Crystal record: MgLaSn (I4/mmm)

The starting structure is a calculated one from the Alexandria database (agm005593734).

Structure relaxed by r2SCAN in our DFT code. Also run on that structure: the hybrid HSE06 (our DFT code). Relaxed separately: PBEsol (our DFT code) and the machine-learned potential PET-OMat-S.

Computing times, on virtual CPUs of a shared AMD EPYC server
Method | k-points | One run
r2SCAN (our DFT code) | 9×9×9 | 70 s on 1 CPU
r2SCAN (VASP) | 9×9×9 | not given
PBEsol (our DFT code) | 9×9×9 | 40 s on 1 CPU
r2SCAN+SOC (our DFT code) | 9×9×9 | 86 s on 2 CPUs
HSE06 (our DFT code) | 9×9×9 | 1.8 min on 16 CPUs
PET-OMat-S | n/a | under 1 s on 1 CPU
One run is the wall time to compute the 6-atom cell from scratch, at fixed geometry with those k-points, plus any analysis of its bands, orbitals and charges, which differs between methods.

HSE06 tends to make a metal's bands too wide and its moments too large, so a GGA is often nearer to measurement. The density of states is a broadened average over interpolated bands, and can be 20% or more from the value at the Fermi level itself.

The crystal is tetragonal (I4/mmm). Its primitive cell in JSON:
{"lattice_angstrom": [[0.0, -4.5806, 0.0], [-4.5806, 0.0, 0.0], [2.2903, -2.2903, -8.2889]], "species": ["Mg", "Mg", "Sn", "Sn", "La", "La"], "fractional": [[0.5, 0.0, 0.0], [0.0, 0.5, 0.0], [0.3706, 0.6294, 0.2588], [0.6294, 0.3706, 0.7412], [0.1648, 0.8352, 0.6705], [0.8352, 0.1648, 0.3295]]}

Property | r2SCAN | HSE06 | PBEsol | PET-OMat-S
Formation energy (eV/atom) | −0.710 | n/a | −0.644 | −0.623
Volume per atom (Å³) | 28.99 | n/a | 27.93 | 29.05
Bulk modulus (GPa) | n/a | n/a | 55 | 50
Density of states at E_F (states/eV per atom) | 0.47 | 0.40 | 0.54 | n/a
Shear modulus (GPa) | n/a | n/a | 34 | 33
Debye temperature from elasticity (K) | n/a | n/a | 269 | 264
Highest phonon at Γ (cm⁻¹) | n/a | n/a | 221 | 209

It has no band gap in r2SCAN, and the states at the Fermi level are mainly La d and Sn p. It has none in HSE06 either.

At 0 K, PBEsol finds no imaginary vibration at the zone centre.